Ti3Hf2C2N3 (Imm2)

The starting structure is that of TiN (Fm-3m), with 2/5 of the Ti replaced by Hf and 2/5 of the N replaced by C in one ordered arrangement.

The geometry is from r2SCAN (VASP, 520 eV cutoff) under symmetry constraints. Values from PBE (Quantum ESPRESSO) and the machine-learned potential MACE-MPA-0 follow a separate relaxation.

Computing times, on virtual CPUs of a shared server
Method | k-points | One run
r2SCAN (VASP) | 10×10×10 | not given
r2SCAN (GPAW) | 10×10×10 | 35 min on 8 CPUs
PBE (Quantum ESPRESSO) | 10×10×10 | not given
LAK (VASP) | 10×10×10 | not given
MACE-MPA-0 | n/a | under 1 s on 1 CPU
One run is the wall time to compute the 10-atom cell from scratch, at fixed geometry with those k-points, plus any analysis of its bands, orbitals and charges, which differs between methods.

The density of states is a broadened average over interpolated bands, and can be 20% or more from the value at the Fermi level itself. The formation energy's elemental references include diamond-cubic C. The k-mesh alone can make changes of about 3% in the density of states, so its trend here is hardly resolved.

Formation energy (eV/atom): r2SCAN gives −1.630, PBE gives −1.407, MACE-MPA-0 gives −1.467
Volume per atom (Å³): r2SCAN gives 10.71, PBE gives 10.81, MACE-MPA-0 gives 10.74
Bulk modulus (GPa): MACE-MPA-0 gives 274
Density of states at E_F (states/eV per atom): r2SCAN gives 0.33, PBE gives 0.35

It has no band gap in r2SCAN, and the states at the Fermi level are mainly Ti d.

At 0 K, MACE-MPA-0 finds no imaginary vibration in a supercell of 80 atoms.

data_Ti3Hf2C2N3
_symmetry_space_group_name_H-M 'Imm2'
_symmetry_Int_Tables_number 44
_cell_length_a 3.12
_cell_length_b 4.415
_cell_length_c 15.548
_cell_angle_alpha 90
_cell_angle_beta 90
_cell_angle_gamma 90
loop_
_atom_site_label
_atom_site_fract_x
_atom_site_fract_y
_atom_site_fract_z
C1 0.5 0 0.3056
C2 0 0.5 0.202
N1 0.5 0 0.0944
N2 0.5 0 0.497
N3 0 0.5 0.4022
Ti1 0 0 0.9934
Ti2 0 0 0.399
Ti3 0 0 0.8037
Hf1 0 0 0.2043
Hf2 0 0 0.5984